Relaxed structures: InGa5P5Sb

Biaxial strain was applied to InGa5P5Sb in the (0001) plane. Positive strain is tensile. Indices refer to the conventional cell of the ordered crystal (P3m1). The atoms and the rest of the lattice relaxed, so that the only stress is the imposed one.

InGa5P5Sb (P3m1), relaxed in SOGGA11 (VASP):
{"group": "P3m1", "cell": {"a": 3.986, "c": 19.814}, "sites": [["Ga", "1a", 0, 0, 0.171], ["Ga", "1a", 0, 0, 0.8227], ["Ga", "1c", "2/3", "1/3", 0.0144], ["Ga", "1c", "2/3", "1/3", 0.3284], ["Ga", "1c", "2/3", "1/3", 0.6662], ["In", "1a", 0, 0, 0.4994], ["P", "1a", 0, 0, 0.2913], ["P", "1a", 0, 0, 0.6294], ["P", "1c", "2/3", "1/3", 0.1335], ["P", "1c", "2/3", "1/3", 0.448], ["P", "1c", "2/3", "1/3", 0.7867], ["Sb", "1a", 0, 0, 0.9569]]}

InGa5P5Sb (P3m1), relaxed in sX-LDA (VASP):
{"group": "P3m1", "cell": {"a": 3.954, "c": 19.608}, "sites": [["Ga", "1a", 0, 0, 0.1704], ["Ga", "1a", 0, 0, 0.8251], ["Ga", "1c", "2/3", "1/3", 0.0122], ["Ga", "1c", "2/3", "1/3", 0.3293], ["Ga", "1c", "2/3", "1/3", 0.6662], ["In", "1a", 0, 0, 0.4985], ["P", "1a", 0, 0, 0.2912], ["P", "1a", 0, 0, 0.6281], ["P", "1c", "2/3", "1/3", 0.1322], ["P", "1c", "2/3", "1/3", 0.4494], ["P", "1c", "2/3", "1/3", 0.7872], ["Sb", "1a", 0, 0, 0.9583]]}

InGa5P5Sb (P3m1), relaxed in optB88-vdW (CP2K):
{"group": "P3m1", "cell": {"a": 4.037, "c": 20.038}, "sites": [["Ga", "1a", 0, 0, 0.1726], ["Ga", "1a", 0, 0, 0.8223], ["Ga", "1c", "2/3", "1/3", 0.0139], ["Ga", "1c", "2/3", "1/3", 0.3304], ["Ga", "1c", "2/3", "1/3", 0.6643], ["In", "1a", 0, 0, 0.4982], ["P", "1a", 0, 0, 0.2927], ["P", "1a", 0, 0, 0.6272], ["P", "1c", "2/3", "1/3", 0.1336], ["P", "1c", "2/3", "1/3", 0.4497], ["P", "1c", "2/3", "1/3", 0.7853], ["Sb", "1a", 0, 0, 0.9578]]}

InGa5P5Sb (P3m1), -1.2% biaxial strain in the (0001) plane, relaxed in r2SCAN (our DFT code):
{"group": "P3m1", "cell": {"a": 3.926, "c": 19.827}, "sites": [["Ga", "1a", 0, 0, 0.1709], ["Ga", "1a", 0, 0, 0.825], ["Ga", "1c", "2/3", "1/3", 0.0137], ["Ga", "1c", "2/3", "1/3", 0.3294], ["Ga", "1c", "2/3", "1/3", 0.6666], ["In", "1a", 0, 0, 0.499], ["P", "1a", 0, 0, 0.2907], ["P", "1a", 0, 0, 0.6278], ["P", "1c", "2/3", "1/3", 0.1322], ["P", "1c", "2/3", "1/3", 0.4483], ["P", "1c", "2/3", "1/3", 0.7865], ["Sb", "1a", 0, 0, 0.9579]]}

InGa5P5Sb (P3m1), -1.2% biaxial strain in the (0001) plane, relaxed in PBEsol (our DFT code):
{"group": "P3m1", "cell": {"a": 3.915, "c": 19.756}, "sites": [["Ga", "1a", 0, 0, 0.1714], ["Ga", "1a", 0, 0, 0.8237], ["Ga", "1c", "2/3", "1/3", 0.0147], ["Ga", "1c", "2/3", "1/3", 0.3293], ["Ga", "1c", "2/3", "1/3", 0.6659], ["In", "1a", 0, 0, 0.4991], ["P", "1a", 0, 0, 0.2912], ["P", "1a", 0, 0, 0.6277], ["P", "1c", "2/3", "1/3", 0.133], ["P", "1c", "2/3", "1/3", 0.4485], ["P", "1c", "2/3", "1/3", 0.7862], ["Sb", "1a", 0, 0, 0.9572]]}

InGa5P5Sb (P3m1), -1.2% biaxial strain in the (0001) plane, relaxed in r2SCAN+SOC (our DFT code):
{"group": "P3m1", "cell": {"a": 3.927, "c": 19.821}, "sites": [["Ga", "1a", 0, 0, 0.171], ["Ga", "1a", 0, 0, 0.8246], ["Ga", "1c", "2/3", "1/3", 0.0139], ["Ga", "1c", "2/3", "1/3", 0.3295], ["Ga", "1c", "2/3", "1/3", 0.6664], ["In", "1a", 0, 0, 0.4991], ["P", "1a", 0, 0, 0.2908], ["P", "1a", 0, 0, 0.6278], ["P", "1c", "2/3", "1/3", 0.1323], ["P", "1c", "2/3", "1/3", 0.4484], ["P", "1c", "2/3", "1/3", 0.7864], ["Sb", "1a", 0, 0, 0.9577]]}

InGa5P5Sb (P3m1), -1.2% biaxial strain in the (0001) plane, relaxed in HSE06 (our DFT code):
{"group": "P3m1", "cell": {"a": 3.933, "c": 19.844}, "sites": [["Ga", "1a", 0, 0, 0.171], ["Ga", "1a", 0, 0, 0.8248], ["Ga", "1c", "2/3", "1/3", 0.0136], ["Ga", "1c", "2/3", "1/3", 0.3296], ["Ga", "1c", "2/3", "1/3", 0.6663], ["In", "1a", 0, 0, 0.4989], ["P", "1a", 0, 0, 0.291], ["P", "1a", 0, 0, 0.6275], ["P", "1c", "2/3", "1/3", 0.1323], ["P", "1c", "2/3", "1/3", 0.4488], ["P", "1c", "2/3", "1/3", 0.7864], ["Sb", "1a", 0, 0, 0.9578]]}

InGa5P5Sb (P3m1), -1.2% biaxial strain in the (0001) plane, relaxed in sX-LDA (VASP):
{"group": "P3m1", "cell": {"a": 3.907, "c": 19.705}, "sites": [["Ga", "1a", 0, 0, 0.1706], ["Ga", "1a", 0, 0, 0.8254], ["Ga", "1c", "2/3", "1/3", 0.0128], ["Ga", "1c", "2/3", "1/3", 0.3294], ["Ga", "1c", "2/3", "1/3", 0.6667], ["In", "1a", 0, 0, 0.4991], ["P", "1a", 0, 0, 0.2908], ["P", "1a", 0, 0, 0.6279], ["P", "1c", "2/3", "1/3", 0.1319], ["P", "1c", "2/3", "1/3", 0.4487], ["P", "1c", "2/3", "1/3", 0.7869], ["Sb", "1a", 0, 0, 0.9578]]}

InGa5P5Sb (P3m1), -1.2% biaxial strain in the (0001) plane, relaxed in optB88-vdW (CP2K):
{"group": "P3m1", "cell": {"a": 3.988, "c": 20.132}, "sites": [["Ga", "1a", 0, 0, 0.1731], ["Ga", "1a", 0, 0, 0.8225], ["Ga", "1c", "2/3", "1/3", 0.0147], ["Ga", "1c", "2/3", "1/3", 0.3305], ["Ga", "1c", "2/3", "1/3", 0.6645], ["In", "1a", 0, 0, 0.4986], ["P", "1a", 0, 0, 0.2924], ["P", "1a", 0, 0, 0.6268], ["P", "1c", "2/3", "1/3", 0.1336], ["P", "1c", "2/3", "1/3", 0.449], ["P", "1c", "2/3", "1/3", 0.7848], ["Sb", "1a", 0, 0, 0.9574]]}

InGa5P5Sb (P3m1), +1.2% biaxial strain in the (0001) plane, relaxed in r2SCAN (our DFT code):
{"group": "P3m1", "cell": {"a": 4.021, "c": 19.652}, "sites": [["Ga", "1a", 0, 0, 0.1704], ["Ga", "1a", 0, 0, 0.8244], ["Ga", "1c", "2/3", "1/3", 0.0126], ["Ga", "1c", "2/3", "1/3", 0.3292], ["Ga", "1c", "2/3", "1/3", 0.6657], ["In", "1a", 0, 0, 0.4978], ["P", "1a", 0, 0, 0.2916], ["P", "1a", 0, 0, 0.6281], ["P", "1c", "2/3", "1/3", 0.1327], ["P", "1c", "2/3", "1/3", 0.4496], ["P", "1c", "2/3", "1/3", 0.787], ["Sb", "1a", 0, 0, 0.959]]}

InGa5P5Sb (P3m1), +1.2% biaxial strain in the (0001) plane, relaxed in PBEsol (our DFT code):
{"group": "P3m1", "cell": {"a": 4.01, "c": 19.557}, "sites": [["Ga", "1a", 0, 0, 0.1709], ["Ga", "1a", 0, 0, 0.8229], ["Ga", "1c", "2/3", "1/3", 0.0136], ["Ga", "1c", "2/3", "1/3", 0.329], ["Ga", "1c", "2/3", "1/3", 0.6651], ["In", "1a", 0, 0, 0.4978], ["P", "1a", 0, 0, 0.2922], ["P", "1a", 0, 0, 0.6282], ["P", "1c", "2/3", "1/3", 0.1336], ["P", "1c", "2/3", "1/3", 0.4498], ["P", "1c", "2/3", "1/3", 0.7868], ["Sb", "1a", 0, 0, 0.9583]]}

InGa5P5Sb (P3m1), +1.2% biaxial strain in the (0001) plane, relaxed in r2SCAN+SOC (our DFT code):
{"group": "P3m1", "cell": {"a": 4.022, "c": 19.642}, "sites": [["Ga", "1a", 0, 0, 0.1706], ["Ga", "1a", 0, 0, 0.8239], ["Ga", "1c", "2/3", "1/3", 0.013], ["Ga", "1c", "2/3", "1/3", 0.3291], ["Ga", "1c", "2/3", "1/3", 0.6655], ["In", "1a", 0, 0, 0.4977], ["P", "1a", 0, 0, 0.2917], ["P", "1a", 0, 0, 0.6281], ["P", "1c", "2/3", "1/3", 0.133], ["P", "1c", "2/3", "1/3", 0.4496], ["P", "1c", "2/3", "1/3", 0.7869], ["Sb", "1a", 0, 0, 0.9588]]}

InGa5P5Sb (P3m1), +1.2% biaxial strain in the (0001) plane, relaxed in HSE06 (our DFT code):
{"group": "P3m1", "cell": {"a": 4.029, "c": 19.66}, "sites": [["Ga", "1a", 0, 0, 0.1704], ["Ga", "1a", 0, 0, 0.8242], ["Ga", "1c", "2/3", "1/3", 0.0124], ["Ga", "1c", "2/3", "1/3", 0.3294], ["Ga", "1c", "2/3", "1/3", 0.6655], ["In", "1a", 0, 0, 0.4977], ["P", "1a", 0, 0, 0.2918], ["P", "1a", 0, 0, 0.6279], ["P", "1c", "2/3", "1/3", 0.1328], ["P", "1c", "2/3", "1/3", 0.4501], ["P", "1c", "2/3", "1/3", 0.7869], ["Sb", "1a", 0, 0, 0.9589]]}

InGa5P5Sb (P3m1), +1.2% biaxial strain in the (0001) plane, relaxed in optB88-vdW (CP2K):
{"group": "P3m1", "cell": {"a": 4.085, "c": 19.949}, "sites": [["Ga", "1a", 0, 0, 0.1719], ["Ga", "1a", 0, 0, 0.8223], ["Ga", "1c", "2/3", "1/3", 0.0134], ["Ga", "1c", "2/3", "1/3", 0.3302], ["Ga", "1c", "2/3", "1/3", 0.6642], ["In", "1a", 0, 0, 0.4976], ["P", "1a", 0, 0, 0.2928], ["P", "1a", 0, 0, 0.6275], ["P", "1c", "2/3", "1/3", 0.1336], ["P", "1c", "2/3", "1/3", 0.4503], ["P", "1c", "2/3", "1/3", 0.7858], ["Sb", "1a", 0, 0, 0.9584]]}

InGa5P5Sb (P3m1), +2.4% biaxial strain in the (0001) plane, relaxed in r2SCAN (our DFT code):
{"group": "P3m1", "cell": {"a": 4.069, "c": 19.567}, "sites": [["Ga", "1a", 0, 0, 0.1703], ["Ga", "1a", 0, 0, 0.8239], ["Ga", "1c", "2/3", "1/3", 0.0123], ["Ga", "1c", "2/3", "1/3", 0.3291], ["Ga", "1c", "2/3", "1/3", 0.6653], ["In", "1a", 0, 0, 0.4971], ["P", "1a", 0, 0, 0.292], ["P", "1a", 0, 0, 0.6282], ["P", "1c", "2/3", "1/3", 0.133], ["P", "1c", "2/3", "1/3", 0.4501], ["P", "1c", "2/3", "1/3", 0.7871], ["Sb", "1a", 0, 0, 0.9594]]}

InGa5P5Sb (P3m1), +2.4% biaxial strain in the (0001) plane, relaxed in PBEsol (our DFT code):
{"group": "P3m1", "cell": {"a": 4.058, "c": 19.467}, "sites": [["Ga", "1a", 0, 0, 0.1706], ["Ga", "1a", 0, 0, 0.8226], ["Ga", "1c", "2/3", "1/3", 0.013], ["Ga", "1c", "2/3", "1/3", 0.3289], ["Ga", "1c", "2/3", "1/3", 0.6647], ["In", "1a", 0, 0, 0.4972], ["P", "1a", 0, 0, 0.2926], ["P", "1a", 0, 0, 0.6284], ["P", "1c", "2/3", "1/3", 0.1338], ["P", "1c", "2/3", "1/3", 0.4504], ["P", "1c", "2/3", "1/3", 0.7871], ["Sb", "1a", 0, 0, 0.9588]]}

InGa5P5Sb (P3m1), +2.4% biaxial strain in the (0001) plane, relaxed in r2SCAN+SOC (our DFT code):
{"group": "P3m1", "cell": {"a": 4.07, "c": 19.561}, "sites": [["Ga", "1a", 0, 0, 0.1704], ["Ga", "1a", 0, 0, 0.8237], ["Ga", "1c", "2/3", "1/3", 0.0125], ["Ga", "1c", "2/3", "1/3", 0.329], ["Ga", "1c", "2/3", "1/3", 0.6651], ["In", "1a", 0, 0, 0.4971], ["P", "1a", 0, 0, 0.2921], ["P", "1a", 0, 0, 0.6282], ["P", "1c", "2/3", "1/3", 0.1332], ["P", "1c", "2/3", "1/3", 0.4502], ["P", "1c", "2/3", "1/3", 0.7871], ["Sb", "1a", 0, 0, 0.9593]]}

InGa5P5Sb (P3m1), +2.4% biaxial strain in the (0001) plane, relaxed in HSE06 (our DFT code):
{"group": "P3m1", "cell": {"a": 4.077, "c": 19.578}, "sites": [["Ga", "1a", 0, 0, 0.1702], ["Ga", "1a", 0, 0, 0.8241], ["Ga", "1c", "2/3", "1/3", 0.0117], ["Ga", "1c", "2/3", "1/3", 0.3293], ["Ga", "1c", "2/3", "1/3", 0.6652], ["In", "1a", 0, 0, 0.4971], ["P", "1a", 0, 0, 0.2921], ["P", "1a", 0, 0, 0.628], ["P", "1c", "2/3", "1/3", 0.1329], ["P", "1c", "2/3", "1/3", 0.4506], ["P", "1c", "2/3", "1/3", 0.7872], ["Sb", "1a", 0, 0, 0.9595]]}

InGa5P5Sb (P3m1), +2.4% biaxial strain in the (0001) plane, relaxed in optB88-vdW (CP2K):
{"group": "P3m1", "cell": {"a": 4.134, "c": 19.862}, "sites": [["Ga", "1a", 0, 0, 0.1713], ["Ga", "1a", 0, 0, 0.8223], ["Ga", "1c", "2/3", "1/3", 0.013], ["Ga", "1c", "2/3", "1/3", 0.3298], ["Ga", "1c", "2/3", "1/3", 0.664], ["In", "1a", 0, 0, 0.4971], ["P", "1a", 0, 0, 0.2929], ["P", "1a", 0, 0, 0.6278], ["P", "1c", "2/3", "1/3", 0.1338], ["P", "1c", "2/3", "1/3", 0.4507], ["P", "1c", "2/3", "1/3", 0.7862], ["Sb", "1a", 0, 0, 0.9589]]}

InGa5P5Sb (P3m1), +2.4% biaxial strain in the (0001) plane, other dimensions held, relaxed in r2SCAN (our DFT code):
{"group": "P3m1", "cell": {"a": 4.069, "c": 19.736}, "sites": [["Ga", "1a", 0, 0, 0.1705], ["Ga", "1a", 0, 0, 0.8242], ["Ga", "1c", "2/3", "1/3", 0.0124], ["Ga", "1c", "2/3", "1/3", 0.3293], ["Ga", "1c", "2/3", "1/3", 0.6655], ["In", "1a", 0, 0, 0.4973], ["P", "1a", 0, 0, 0.2917], ["P", "1a", 0, 0, 0.628], ["P", "1c", "2/3", "1/3", 0.1327], ["P", "1c", "2/3", "1/3", 0.4499], ["P", "1c", "2/3", "1/3", 0.787], ["Sb", "1a", 0, 0, 0.9594]]}

InGa5P5Sb (P3m1), +2.4% biaxial strain in the (0001) plane, other dimensions held, relaxed in PBEsol (our DFT code):
{"group": "P3m1", "cell": {"a": 4.058, "c": 19.651}, "sites": [["Ga", "1a", 0, 0, 0.1708], ["Ga", "1a", 0, 0, 0.8229], ["Ga", "1c", "2/3", "1/3", 0.0133], ["Ga", "1c", "2/3", "1/3", 0.3291], ["Ga", "1c", "2/3", "1/3", 0.6649], ["In", "1a", 0, 0, 0.4973], ["P", "1a", 0, 0, 0.2923], ["P", "1a", 0, 0, 0.628], ["P", "1c", "2/3", "1/3", 0.1336], ["P", "1c", "2/3", "1/3", 0.4501], ["P", "1c", "2/3", "1/3", 0.7869], ["Sb", "1a", 0, 0, 0.9588]]}

InGa5P5Sb (P3m1), +2.4% biaxial strain in the (0001) plane, other dimensions held, relaxed in r2SCAN+SOC (our DFT code):
{"group": "P3m1", "cell": {"a": 4.07, "c": 19.725}, "sites": [["Ga", "1a", 0, 0, 0.1706], ["Ga", "1a", 0, 0, 0.8239], ["Ga", "1c", "2/3", "1/3", 0.0127], ["Ga", "1c", "2/3", "1/3", 0.3292], ["Ga", "1c", "2/3", "1/3", 0.6653], ["In", "1a", 0, 0, 0.4972], ["P", "1a", 0, 0, 0.2919], ["P", "1a", 0, 0, 0.628], ["P", "1c", "2/3", "1/3", 0.133], ["P", "1c", "2/3", "1/3", 0.4499], ["P", "1c", "2/3", "1/3", 0.7869], ["Sb", "1a", 0, 0, 0.9593]]}

InGa5P5Sb (P3m1), +2.4% biaxial strain in the (0001) plane, other dimensions held, relaxed in HSE06 (our DFT code):
{"group": "P3m1", "cell": {"a": 4.077, "c": 19.75}, "sites": [["Ga", "1a", 0, 0, 0.1704], ["Ga", "1a", 0, 0, 0.8242], ["Ga", "1c", "2/3", "1/3", 0.012], ["Ga", "1c", "2/3", "1/3", 0.3295], ["Ga", "1c", "2/3", "1/3", 0.6653], ["In", "1a", 0, 0, 0.4973], ["P", "1a", 0, 0, 0.292], ["P", "1a", 0, 0, 0.6277], ["P", "1c", "2/3", "1/3", 0.1328], ["P", "1c", "2/3", "1/3", 0.4504], ["P", "1c", "2/3", "1/3", 0.7869], ["Sb", "1a", 0, 0, 0.9594]]}
